Computed properties of Ba2AlSbO6 (P4/mmm)

This crystal was built from Pb2InTaO6 (P4/mmm; itself made from PbTiO3 by substitution) by replacing Pb by Ca, then replacing In by Al, then replacing Ca by Ba, then replacing Ta by Sb.

We optimised the atoms and lattice with plane-wave PBE in VASP, keeping the symmetry. We then ran the hybrid HSEsol (our DFT code) on the result. For comparison we relaxed it with the machine-learned potential MACE-MPA-0 and r2SCAN+D3(BJ)-ATM (our DFT code).

Computing times, on virtual CPUs of a shared Intel Xeon (Granite Rapids) server
Method | k-points | One run
PBE (VASP) | 7×7×3 | not given
r2SCAN+D3(BJ)-ATM (our DFT code) | 7×7×3 | 25 s on 1 CPU
HSEsol (our DFT code) | 4×4×2 | 3.4 min on 1 CPU
MACE-MPA-0 | n/a | under 1 s on 1 CPU
One run is the wall time to compute the 10-atom cell from scratch, at fixed geometry with those k-points, plus any analysis of its bands, orbitals and charges, which differs between methods.

The crystal is tetragonal (P4/mmm). Its primitive cell in extended XYZ format, in Å:
10
Lattice="4.0386 0 0 0 4.0386 0 0 0 8.1915" pbc="T T T"
O 0 2.019 0
O 2.019 0 0
O 2.019 2.019 6.086
O 0 2.019 4.096
O 2.019 0 4.096
O 2.019 2.019 2.106
Al 2.019 2.019 0
Sb 2.019 2.019 4.096
Ba 0 0 6.321
Ba 0 0 1.87

Al has 6 O at 2.02 to 2.11 Å; Sb has 6 O at 1.99 to 2.02 Å.

Property | PBE | HSEsol | MACE-MPA-0 | r2SCAN+D3(BJ)-ATM
Band gap (eV) | 0.00 | 1.37 | n/a | 1.06
Formation energy (eV/atom) | −2.368 | n/a | −2.518 | −2.701
Volume per atom (Å³) | 13.36 | n/a | 13.37 | 12.75
Bulk modulus (GPa) | 135 | n/a | 133 | 160
Harmonic-mean electron mass (m_e) | n/a | n/a | n/a | 0.300
Shear modulus (GPa) | n/a | n/a | 89 | 113
Debye temperature from elasticity (K) | n/a | n/a | 515 | 576
Highest TO phonon at Γ (cm⁻¹) | 637 | n/a | 650 | 686

It has no band gap in PBE.

At 0 K, PBE finds no imaginary vibration at the zone centre, though MACE-MPA-0 finds it unstable, with imaginary vibration in a supercell of 40 atoms (down to 85i cm⁻¹).